Crystal record: SrPtSn3 (I4mm)

SrPtSn3 was built from SrPtGe3 (I4mm) by replacing Ge by Sn.

r2SCAN: meta-GGA DFT (VASP), gave the structure
PBEsol: plane-wave DFT (VASP), relaxed for itself
PET-OMat-S: machine-learned potential, relaxed for itself
LAK: meta-GGA DFT (VASP), relaxed for itself

Computing times, on virtual CPUs of a shared Intel Xeon server
Method | k-points | One run
r2SCAN (VASP) | 9×9×9 | not given
r2SCAN (GPAW) | 9×9×9 | 3.1 min on 8 CPUs
PBEsol (VASP) | 9×9×9 | not given
LAK (VASP) | 9×9×9 | not given
PET-OMat-S | n/a | under 1 s on 1 CPU
One run is the wall time to compute the 5-atom cell from scratch, at fixed geometry with those k-points, plus any analysis of its bands, orbitals and charges, which differs between methods.

The density of states is a broadened average over interpolated bands, and can be 20% or more from the value at the Fermi level itself.

Property | Method and value
Formation energy (eV/atom) | r2SCAN gives −0.652, PBEsol gives −0.652, PET-OMat-S gives −0.616, LAK gives −0.530
Volume per atom (Å³) | r2SCAN gives 26.29, PBEsol gives 25.75, PET-OMat-S gives 27.08, LAK gives 27.49
Bulk modulus (GPa) | PET-OMat-S gives 62
Density of states at E_F (states/eV per atom) | r2SCAN gives 0.31, PBEsol gives 0.33, LAK gives 0.31
Shear modulus (GPa) | PET-OMat-S gives 17
Debye temperature from elasticity (K) | PET-OMat-S gives 166
Highest phonon at Γ (cm⁻¹) | PBEsol gives 187, PET-OMat-S gives 174

It has no band gap in r2SCAN, and the states at the Fermi level are mainly Sn p and Pt d.

At 0 K, PBEsol finds no imaginary vibration at the zone centre.

The crystal is tetragonal (I4mm). Its primitive cell in JSON:
{"lattice_angstrom": [[-4.8459, 0.0, 0.0], [0.0, -4.8459, 0.0], [2.423, 2.423, 5.5982]], "species": ["Sn", "Sn", "Sn", "Sr", "Pt"], "fractional": [[0.2501, 0.7501, 0.5003], [0.7501, 0.2501, 0.5003], [0.5852, 0.5852, 0.1704], [0.0018, 0.0018, 0.0036], [0.3527, 0.3527, 0.7055]]}